Relaxed structures: MgGeNP

A uniaxial stress strained MgGeNP along [11-20]. Positive strain is tensile. Indices refer to the conventional cell of the ordered crystal (P3m1). The atoms and the rest of the lattice relaxed, so that the only stress is the imposed one.

MgGeNP (P3m1), -1% uniaxial strain along [11-20], relaxed in PBEsol:
{"group": "Cm", "cell": {"a": 6.179, "b": 3.522, "c": 6.114, "beta": 90.12}, "sites": [["Ge", "2a", 0.0003, 0, 0.5666], ["Mg", "2a", 0.3331, 0, 0.9456], ["N", "2a", 0.0013, 0, 0.863], ["P", "2a", 0.332, 0, 0.3847]]}

MgGeNP (P3m1), +1% uniaxial strain along [11-20], relaxed in PBEsol:
{"group": "Cm", "cell": {"a": 6.144, "b": 3.593, "c": 6.095, "beta": 90.13}, "sites": [["Ge", "2a", 0.0003, 0, 0.5663], ["Mg", "2a", 0.1665, 0.5, 0.9449], ["N", "2a", 0.0013, 0, 0.8636], ["P", "2a", 0.1653, 0.5, 0.3852]]}

MgGeNP (P3m1), +2% uniaxial strain along [11-20], relaxed in PBEsol:
{"group": "Cm", "cell": {"a": 6.126, "b": 3.628, "c": 6.086, "beta": 90.26}, "sites": [["Ge", "2a", 0.0005, 0, 0.5661], ["Mg", "2a", 0.1663, 0.5, 0.9445], ["N", "2a", 0.0027, 0, 0.864], ["P", "2a", 0.1638, 0.5, 0.3854]]}

MgGeNP (P3m1), +2% uniaxial strain along [11-20], other dimensions held, relaxed in PBEsol:
{"group": "Cm", "cell": {"a": 6.162, "b": 3.628, "c": 6.104, "beta": 90.0}, "sites": [["Ge", "2a", 0.0007, 0, 0.4337], ["Mg", "2a", 0.1657, 0.5, 0.0559], ["N", "2a", 0.0015, 0, 0.1365], ["P", "2a", 0.1654, 0.5, 0.6139]]}
